Relaxed structures: Zr2Nb2C3

One point defect at a time was put into Zr2Nb2C3: C vacancy (site 3 of 3); Nb vacancy (3-fold site); C interstitial. The perfect cell has 28 atoms. Its lattice was held, and the atoms relaxed.

Zr2Nb2C3 (R3m), relaxed in r2SCAN (VASP):
{"group": "R3m", "cell": {"a": 3.251, "c": 31.197}, "sites": [["C", "3a", 0, 0, 0.2495], ["C", "3a", 0, 0, 0.7555], ["C", "3a", 0, 0, 0.998], ["Nb", "3a", 0, 0, 0.1228], ["Nb", "3a", 0, 0, 0.6246], ["Zr", "3a", 0, 0, 0.3738], ["Zr", "3a", 0, 0, 0.8757]]}

Zr2Nb2C3 (R3m), relaxed in PBEsol (Quantum ESPRESSO):
{"group": "R3m", "cell": {"a": 3.22, "c": 30.934}, "sites": [["C", "3a", 0, 0, 0.2495], ["C", "3a", 0, 0, 0.7552], ["C", "3a", 0, 0, 0.9979], ["Nb", "3a", 0, 0, 0.1232], ["Nb", "3a", 0, 0, 0.6245], ["Zr", "3a", 0, 0, 0.374], ["Zr", "3a", 0, 0, 0.8757]]}

A neutral C vacancy (site 3 of 3) in Zr2Nb2C3 (R3m), 28-atom cell, relaxed in r2SCAN (VASP):
{"group": "R3m", "cell": {"a": 6.502, "c": 31.197}, "sites": [["C", "3a", 0, 0, 0.5023], ["C", "3a", 0, 0, 0.745], ["C", "9b", 0.167, 0.3341, 0.5834], ["C", "9b", 0.1676, 0.3352, 0.0782], ["C", "9b", 0.1684, 0.3369, 0.8362], ["Nb", "3a", 0, 0, 0.3758], ["Nb", "3a", 0, 0, 0.8763], ["Nb", "9b", 0.1676, 0.3352, 0.7103], ["Nb", "9b", 0.1744, 0.3488, 0.2077], ["Zr", "3a", 0, 0, 0.127], ["Zr", "3a", 0, 0, 0.6241], ["Zr", "9b", 0.0023, 0.5011, 0.6256], ["Zr", "9b", 0.1678, 0.3355, 0.4583]]}

A neutral C vacancy (site 3 of 3) in Zr2Nb2C3 (R3m), 28-atom cell, relaxed in PBEsol (Quantum ESPRESSO):
{"group": "R3m", "cell": {"a": 6.441, "c": 30.934}, "sites": [["C", "3a", 0, 0, 0.2549], ["C", "3a", 0, 0, 0.4978], ["C", "9b", 0.0006, 0.5003, 0.7498], ["C", "9b", 0.0015, 0.5007, 0.2549], ["C", "9b", 0.0034, 0.5017, 0.4972], ["Nb", "3a", 0, 0, 0.1237], ["Nb", "3a", 0, 0, 0.6243], ["Nb", "9b", 0.0016, 0.5008, 0.6233], ["Nb", "9b", 0.0145, 0.5073, 0.1256], ["Zr", "3a", 0, 0, 0.3758], ["Zr", "3a", 0, 0, 0.8733], ["Zr", "9b", 0.0021, 0.501, 0.8751], ["Zr", "9b", 0.1678, 0.3356, 0.7077]]}

A neutral Nb vacancy (3-fold site) in Zr2Nb2C3 (R3m), 28-atom cell, relaxed in r2SCAN (VASP):
{"group": "R3m", "cell": {"a": 6.502, "c": 31.197}, "sites": [["C", "3a", 0, 0, 0.2525], ["C", "3a", 0, 0, 0.5012], ["C", "3a", 0, 0, 0.7432], ["C", "9b", 0.0009, 0.5004, 0.5017], ["C", "9b", 0.0155, 0.5077, 0.7447], ["C", "9b", 0.1676, 0.3351, 0.5836], ["Nb", "3a", 0, 0, 0.875], ["Nb", "9b", 0.1678, 0.3356, 0.2088], ["Nb", "9b", 0.1712, 0.3424, 0.7116], ["Zr", "3a", 0, 0, 0.1282], ["Zr", "3a", 0, 0, 0.6241], ["Zr", "9b", 0.0031, 0.5015, 0.1251], ["Zr", "9b", 0.0053, 0.5026, 0.6242]]}

A neutral Nb vacancy (3-fold site) in Zr2Nb2C3 (R3m), 28-atom cell, relaxed in PBEsol (Quantum ESPRESSO):
{"group": "R3m", "cell": {"a": 6.441, "c": 30.934}, "sites": [["C", "3a", 0, 0, 0.2562], ["C", "3a", 0, 0, 0.4986], ["C", "3a", 0, 0, 0.7477], ["C", "9b", 0.0017, 0.5009, 0.7495], ["C", "9b", 0.1671, 0.3341, 0.8316], ["C", "9b", 0.1735, 0.347, 0.5889], ["Nb", "3a", 0, 0, 0.1247], ["Nb", "9b", 0.0021, 0.501, 0.1245], ["Nb", "9b", 0.0072, 0.5036, 0.6222], ["Zr", "3a", 0, 0, 0.3758], ["Zr", "3a", 0, 0, 0.8721], ["Zr", "9b", 0.1678, 0.3357, 0.2083], ["Zr", "9b", 0.1689, 0.3379, 0.7088]]}

A neutral C interstitial in Zr2Nb2C3 (R3m), 28-atom cell, relaxed in r2SCAN (VASP):
{"group": "R3m", "cell": {"a": 6.502, "c": 31.197}, "sites": [["C", "3a", 0, 0, 0.0019], ["C", "3a", 0, 0, 0.2443], ["C", "3a", 0, 0, 0.5015], ["C", "3a", 0, 0, 0.7496], ["C", "9b", 0.0019, 0.501, 0.7498], ["C", "9b", 0.1669, 0.3339, 0.3355], ["C", "9b", 0.1686, 0.3372, 0.5797], ["Nb", "3a", 0, 0, 0.3752], ["Nb", "3a", 0, 0, 0.8778], ["Nb", "9b", 0.0027, 0.5013, 0.3754], ["Nb", "9b", 0.1735, 0.3469, 0.2101], ["Zr", "3a", 0, 0, 0.1226], ["Zr", "3a", 0, 0, 0.6264], ["Zr", "9b", 0.0063, 0.5031, 0.1242], ["Zr", "9b", 0.1675, 0.335, 0.9591]]}

A neutral C interstitial in Zr2Nb2C3 (R3m), 28-atom cell, relaxed in PBEsol (Quantum ESPRESSO):
{"group": "R3m", "cell": {"a": 6.441, "c": 30.934}, "sites": [["C", "3a", 0, 0, 0.2556], ["C", "3a", 0, 0, 0.4981], ["C", "3a", 0, 0, 0.7503], ["C", "3a", 0, 0, 0.9986], ["C", "9b", 0.0004, 0.5002, 0.4979], ["C", "9b", 0.0035, 0.5018, 0.2535], ["C", "9b", 0.1676, 0.3352, 0.0835], ["Nb", "3a", 0, 0, 0.1248], ["Nb", "3a", 0, 0, 0.6224], ["Nb", "9b", 0.0129, 0.5065, 0.6233], ["Nb", "9b", 0.1678, 0.3356, 0.458], ["Zr", "3a", 0, 0, 0.3771], ["Zr", "3a", 0, 0, 0.8736], ["Zr", "9b", 0.0017, 0.5008, 0.8743], ["Zr", "9b", 0.1697, 0.3393, 0.7092]]}
